Relaxed structures: TeSe

A uniaxial stress strained TeSe along [110]. Positive strain is tensile. Indices refer to the conventional cell of the ordered crystal (P4/mmm). On the cubic axes of the simpler crystal in which Se and Te aren't told apart, [110] is of the type <100>. The atoms and the rest of the lattice relaxed, so that the only stress is the imposed one.

TeSe (P4/mmm), unstable to distortion according to a learned potential, relaxed in PBEsol (GPAW):
{"group": "P4/mmm", "cell": {"a": 4.194, "c": 2.979}, "sites": [["Se", "1b", 0, 0, 0.5], ["Te", "1d", 0.5, 0.5, 0.5]]}

TeSe (P4/mmm), unstable to distortion according to a learned potential, relaxed in PBEsol+SOC (VASP):
{"group": "P4/mmm", "cell": {"a": 4.193, "c": 3.012}, "sites": [["Se", "1b", 0, 0, 0.5], ["Te", "1d", 0.5, 0.5, 0.5]]}

TeSe (P4/mmm), unstable to distortion according to a learned potential, relaxed in LAK (VASP):
{"group": "P4/mmm", "cell": {"a": 4.31, "c": 3.075}, "sites": [["Se", "1b", 0, 0, 0.5], ["Te", "1d", 0.5, 0.5, 0.5]]}

TeSe (P4/mmm), -0.75% uniaxial strain along [110], relaxed in PBEsol (GPAW):
{"group": "Cmmm", "cell": {"a": 5.883, "b": 5.967, "c": 2.981}, "sites": [["Se", "2d", 0, 0, 0.5], ["Te", "2c", 0, 0.5, 0.5]]}

TeSe (P4/mmm), -0.75% uniaxial strain along [110], relaxed in LAK (VASP):
{"group": "Cmmm", "cell": {"a": 6.047, "b": 6.143, "c": 3.08}, "sites": [["Se", "2d", 0, 0, 0.5], ["Te", "2c", 0, 0.5, 0.5]]}

TeSe (P4/mmm), -1.5% uniaxial strain along [110], relaxed in PBEsol (GPAW):
{"group": "Cmmm", "cell": {"a": 5.839, "b": 5.994, "c": 2.987}, "sites": [["Se", "2d", 0, 0, 0.5], ["Te", "2c", 0, 0.5, 0.5]]}

TeSe (P4/mmm), -1.5% uniaxial strain along [110], relaxed in PBEsol+SOC (VASP):
{"group": "Cmmm", "cell": {"a": 5.841, "b": 5.972, "c": 3.016}, "sites": [["Se", "2d", 0, 0, 0.5], ["Te", "2c", 0, 0.5, 0.5]]}

TeSe (P4/mmm), -2.25% uniaxial strain along [110], relaxed in PBEsol (GPAW):
{"group": "Cmmm", "cell": {"a": 5.795, "b": 5.983, "c": 3.005}, "sites": [["Se", "2d", 0, 0, 0.5], ["Te", "2c", 0, 0.5, 0.5]]}

TeSe (P4/mmm), -2.25% uniaxial strain along [110], relaxed in PBEsol+SOC (VASP):
{"group": "Cmmm", "cell": {"a": 5.797, "b": 5.986, "c": 3.021}, "sites": [["Se", "2d", 0, 0, 0.5], ["Te", "2c", 0, 0.5, 0.5]]}

TeSe (P4/mmm), -2.25% uniaxial strain along [110], other dimensions held, relaxed in PBEsol (GPAW):
{"group": "Cmmm", "cell": {"a": 5.795, "b": 5.928, "c": 2.982}, "sites": [["Se", "2d", 0, 0, 0.5], ["Te", "2c", 0, 0.5, 0.5]]}

TeSe (P4/mmm), -2.25% uniaxial strain along [110], other dimensions held, relaxed in PBEsol+SOC (VASP):
{"group": "Cmmm", "cell": {"a": 5.797, "b": 5.93, "c": 3.012}, "sites": [["Se", "2d", 0, 0, 0.5], ["Te", "2c", 0, 0.5, 0.5]]}

TeSe (P4/mmm), -2.25% uniaxial strain along [110], other dimensions held, relaxed in LAK (VASP):
{"group": "Cmmm", "cell": {"a": 5.955, "b": 6.092, "c": 3.077}, "sites": [["Se", "2d", 0, 0, 0.5], ["Te", "2c", 0, 0.5, 0.5]]}
